Relaxed structures: Ta2Nb5

In Ta2Nb5, every Nb atom was replaced by Ti, V or Hf. Each began in the structure of Ta2Nb5, and the atoms and the lattice relaxed within its symmetry.

Ta2Nb5 (I4/mmm), relaxed in optB88-vdW (VASP):
{"group": "I4/mmm", "cell": {"a": 3.314, "c": 23.222}, "sites": [["Nb", "2a", 0, 0, 0], ["Nb", "4e", 0, 0, 0.1427], ["Nb", "4e", 0, 0, 0.4284], ["Ta", "4e", 0, 0, 0.2859]]}

Ta2Nb5 (I4/mmm), relaxed in r2SCAN+D3(BJ)-ATM (our DFT code):
{"group": "I4/mmm", "cell": {"a": 3.292, "c": 23.061}, "sites": [["Nb", "2a", 0, 0, 0], ["Nb", "4e", 0, 0, 0.1424], ["Nb", "4e", 0, 0, 0.4284], ["Ta", "4e", 0, 0, 0.2862]]}

Ta2Nb5 (I4/mmm), relaxed in rMS-RPBEl (VASP):
{"group": "I4/mmm", "cell": {"a": 3.292, "c": 23.048}, "sites": [["Nb", "2a", 0, 0, 0], ["Nb", "4e", 0, 0, 0.1427], ["Nb", "4e", 0, 0, 0.4284], ["Ta", "4e", 0, 0, 0.286]]}

Ta2Nb5 (I4/mmm), relaxed in HSE06 (our DFT code):
{"group": "I4/mmm", "cell": {"a": 3.286, "c": 23.21}, "sites": [["Nb", "2a", 0, 0, 0], ["Nb", "4e", 0, 0, 0.1418], ["Nb", "4e", 0, 0, 0.4289], ["Ta", "4e", 0, 0, 0.2865]]}

Ta2Nb5 (I4/mmm), relaxed in vdW-DF (SIESTA):
{"group": "I4/mmm", "cell": {"a": 3.341, "c": 23.418}, "sites": [["Nb", "2a", 0, 0, 0], ["Nb", "4e", 0, 0, 0.1427], ["Nb", "4e", 0, 0, 0.4284], ["Ta", "4e", 0, 0, 0.2859]]}

Ta2Ti5 (I4/mmm), unstable to distortion according to a learned potential, relaxed in PBEsol (our DFT code):
{"group": "I4/mmm", "cell": {"a": 3.327, "c": 21.296}, "sites": [["Ta", "4e", 0, 0, 0.2862], ["Ti", "2a", 0, 0, 0], ["Ti", "4e", 0, 0, 0.14], ["Ti", "4e", 0, 0, 0.4335]]}

Ta2Ti5 (I4/mmm), unstable to distortion according to a learned potential, relaxed in r2SCAN+D3(BJ)-ATM (our DFT code):
{"group": "I4/mmm", "cell": {"a": 3.343, "c": 21.548}, "sites": [["Ta", "4e", 0, 0, 0.2857], ["Ti", "2a", 0, 0, 0], ["Ti", "4e", 0, 0, 0.1409], ["Ti", "4e", 0, 0, 0.4328]]}

Ta2Ti5 (I4/mmm), unstable to distortion according to a learned potential, relaxed in rMS-RPBEl (VASP):
{"group": "I4/mmm", "cell": {"a": 3.366, "c": 21.631}, "sites": [["Ta", "4e", 0, 0, 0.2848], ["Ti", "2a", 0, 0, 0], ["Ti", "4e", 0, 0, 0.142], ["Ti", "4e", 0, 0, 0.4326]]}

Ta2Ti5 (I4/mmm), unstable to distortion according to a learned potential, relaxed in HSE06 (our DFT code):
{"group": "I4/mmm", "cell": {"a": 3.364, "c": 21.624}, "sites": [["Ta", "4e", 0, 0, 0.2849], ["Ti", "2a", 0, 0, 0], ["Ti", "4e", 0, 0, 0.1419], ["Ti", "4e", 0, 0, 0.433]]}

Ta2V5 (I4/mmm), relaxed in PBEsol (our DFT code):
{"group": "I4/mmm", "cell": {"a": 3.064, "c": 21.436}, "sites": [["Ta", "4e", 0, 0, 0.2927], ["V", "2a", 0, 0, 0], ["V", "4e", 0, 0, 0.1321], ["V", "4e", 0, 0, 0.4334]]}

Ta2V5 (I4/mmm), relaxed in r2SCAN+D3(BJ)-ATM (our DFT code):
{"group": "I4/mmm", "cell": {"a": 3.079, "c": 21.533}, "sites": [["Ta", "4e", 0, 0, 0.293], ["V", "2a", 0, 0, 0], ["V", "4e", 0, 0, 0.1314], ["V", "4e", 0, 0, 0.4336]]}

Ta2V5 (I4/mmm), relaxed in rMS-RPBEl (VASP):
{"group": "I4/mmm", "cell": {"a": 3.099, "c": 21.446}, "sites": [["Ta", "4e", 0, 0, 0.2923], ["V", "2a", 0, 0, 0], ["V", "4e", 0, 0, 0.1328], ["V", "4e", 0, 0, 0.4332]]}

Ta2V5 (I4/mmm), relaxed in HSE06 (our DFT code):
{"group": "I4/mmm", "cell": {"a": 3.12, "c": 21.061}, "sites": [["Ta", "4e", 0, 0, 0.2939], ["V", "2a", 0, 0, 0], ["V", "4e", 0, 0, 0.1286], ["V", "4e", 0, 0, 0.4349]]}

Ta2Hf5 (I4/mmm), relaxed in PBEsol (our DFT code):
{"group": "I4/mmm", "cell": {"a": 3.268, "c": 26.853}, "sites": [["Hf", "2a", 0, 0, 0], ["Hf", "4e", 0, 0, 0.1539], ["Hf", "4e", 0, 0, 0.4228], ["Ta", "4e", 0, 0, 0.2778]]}

Ta2Hf5 (I4/mmm), relaxed in optB88-vdW (VASP):
{"group": "I4/mmm", "cell": {"a": 3.294, "c": 27.12}, "sites": [["Hf", "2a", 0, 0, 0], ["Hf", "4e", 0, 0, 0.1538], ["Hf", "4e", 0, 0, 0.4229], ["Ta", "4e", 0, 0, 0.2778]]}

Ta2Hf5 (I4/mmm), relaxed in r2SCAN+D3(BJ)-ATM (our DFT code):
{"group": "I4/mmm", "cell": {"a": 3.294, "c": 27.075}, "sites": [["Hf", "2a", 0, 0, 0], ["Hf", "4e", 0, 0, 0.1546], ["Hf", "4e", 0, 0, 0.4224], ["Ta", "4e", 0, 0, 0.2774]]}

Ta2Hf5 (I4/mmm), relaxed in rMS-RPBEl (VASP):
{"group": "I4/mmm", "cell": {"a": 3.281, "c": 27.137}, "sites": [["Hf", "2a", 0, 0, 0], ["Hf", "4e", 0, 0, 0.1545], ["Hf", "4e", 0, 0, 0.4224], ["Ta", "4e", 0, 0, 0.2773]]}

Ta2Hf5 (I4/mmm), relaxed in HSE06 (our DFT code):
{"group": "I4/mmm", "cell": {"a": 3.315, "c": 27.56}, "sites": [["Hf", "2a", 0, 0, 0], ["Hf", "4e", 0, 0, 0.1553], ["Hf", "4e", 0, 0, 0.4221], ["Ta", "4e", 0, 0, 0.2757]]}

Ta2Hf5 (I4/mmm), relaxed in vdW-DF (SIESTA):
{"group": "I4/mmm", "cell": {"a": 3.336, "c": 27.373}, "sites": [["Hf", "2a", 0, 0, 0], ["Hf", "4e", 0, 0, 0.1541], ["Hf", "4e", 0, 0, 0.4229], ["Ta", "4e", 0, 0, 0.2776]]}

Ta2V5 (I4/mmm), held on the lattice of Ta2Nb5, relaxed in r2SCAN (our DFT code):
{"group": "I4/mmm", "cell": {"a": 3.303, "c": 23.121}, "sites": [["Ta", "4e", 0, 0, 0.2923], ["V", "2a", 0, 0, 0], ["V", "4e", 0, 0, 0.1316], ["V", "4e", 0, 0, 0.4333]]}

Ta2V5 (I4/mmm), held on the lattice of Ta2Nb5, relaxed in PBEsol (our DFT code):
{"group": "I4/mmm", "cell": {"a": 3.273, "c": 22.924}, "sites": [["Ta", "4e", 0, 0, 0.2919], ["V", "2a", 0, 0, 0], ["V", "4e", 0, 0, 0.1328], ["V", "4e", 0, 0, 0.4328]]}

Ta2V5 (I4/mmm), held on the lattice of Ta2Nb5, relaxed in r2SCAN+D3(BJ)-ATM (our DFT code):
{"group": "I4/mmm", "cell": {"a": 3.292, "c": 23.061}, "sites": [["Ta", "4e", 0, 0, 0.2924], ["V", "2a", 0, 0, 0], ["V", "4e", 0, 0, 0.1315], ["V", "4e", 0, 0, 0.4334]]}

Ta2V5 (I4/mmm), held on the lattice of Ta2Nb5, relaxed in rMS-RPBEl (VASP):
{"group": "I4/mmm", "cell": {"a": 3.292, "c": 23.048}, "sites": [["Ta", "4e", 0, 0, 0.2917], ["V", "2a", 0, 0, 0], ["V", "4e", 0, 0, 0.1329], ["V", "4e", 0, 0, 0.4325]]}

Ta2V5 (I4/mmm), held on the lattice of Ta2Nb5, relaxed in HSE06 (our DFT code):
{"group": "I4/mmm", "cell": {"a": 3.285, "c": 23.224}, "sites": [["Ta", "4e", 0, 0, 0.2943], ["V", "2a", 0, 0, 0], ["V", "4e", 0, 0, 0.1268], ["V", "4e", 0, 0, 0.4344]]}
